Relaxed structures: InGaTe2

The crystal structure of InGaTe2 was changed from I222 to I4cm or I4/mcm. The composition was held, and the atoms and the lattice relaxed within each structure's symmetry.

InGaTe2 (I222), unstable to distortion according to a learned potential, relaxed in PBEsol:
{"group": "I222", "cell": {"a": 6.844, "b": 8.128, "c": 8.178}, "sites": [["Ga", "2a", 0, 0, 0], ["Ga", "2d", 0, 0.5, 0], ["In", "2b", 0, 0.5, 0.5], ["In", "2c", 0, 0, 0.5], ["Te", "8k", 0.2327, 0.3127, 0.8162]]}

InGaTe2 (I4cm), relaxed in PBEsol:
{"group": "I4cm", "cell": {"a": 8.304, "c": 6.661}, "sites": [["Ga", "4b", 0, 0.5, 0.2739], ["In", "4a", 0, 0, 0.3304], ["Te", "8c", 0.1759, 0.3241, 0.0233]]}
